Computed properties of YHf2B6 (P6/mmm)

This crystal was built from ScHf2B6 (P6/mmm) by replacing Sc by Y.

Method
Structure relaxed by r2SCAN in our DFT code. Also run on that structure: RPA@r2SCAN (VASP). Relaxed separately: PBEsol (our DFT code).

Computing times, on virtual CPUs of a shared AMD EPYC server
Method | k-points | One run
r2SCAN (our DFT code) | 6×6×9 | 21 s on 1 CPU
PBEsol (our DFT code) | 6×6×9 | 15 s on 1 CPU
r2SCAN+D3(BJ)-ATM (our DFT code) | 6×6×9 | 19 s on 1 CPU
r2SCAN-L (VASP) | 6×6×9 | not given
HSE06 (our DFT code) | 6×6×9 | 36 s on 4 CPUs
RPA@r2SCAN (VASP) | n/a | not given
One run is the wall time to compute the 9-atom cell from scratch, at fixed geometry with those k-points, plus any analysis of its bands, orbitals and charges, which differs between methods. The RPA's time for a cell covers about twenty starts of its program, on the primitive cell and several k-meshes, which count as one run.

The RPA's numerical error is about 5 meV per atom in a crystal with a clear gap and 15 in one without, or at times three times that, so it doesn't resolve smaller differences. The resistivity is only the part that phonons cause in a perfect, ordered crystal, by the Boltzmann equation with harmonic phonons and no thermal expansion. In tests, half of 74 compounds measured 1.1 to 2 times r2SCAN's value, or 1.2 to 2.1 times PBEsol's, in part from their defects. A quarter measured more, carbides often several times as much, and a few about a third less than was computed. Spin-orbit coupling is left out, and can matter with Hf: in tests with Ta, W, Re, Ir and Pt, leaving it out put the resistivity 4 to 36% low. The mean over directions is the inverse of the mean conductivity, and is near a polycrystal's value.

Structure
{"space_group": "P6/mmm (No. 191)", "abc_angstrom": [5.526, 5.526, 3.596], "angles": [90, 90, 120], "sites": [["B", "6k", 0, 0.3383, 0.5], ["Y", "1a", 0, 0, 0], ["Hf", "2c", 0.3333, 0.6667, 0]]}

Properties
Method | Formation energy (eV/atom) | Volume per atom (Å³) | Resistivity from phonons at 300 K (mean over directions), in μΩ cm | Bulk modulus (GPa)
r2SCAN | −0.905 | 10.57 | 7.47 | n/a
PBEsol | −0.916 | 10.36 | 6.91 | 230
RPA@r2SCAN | −0.885 | n/a | n/a | n/a

It has no band gap in r2SCAN, and the states at the Fermi level are mainly Hf d, B p and Y d. It has none in HSE06 either.

Stability
At 0 K, r2SCAN finds no imaginary vibration in a supercell of 144 atoms.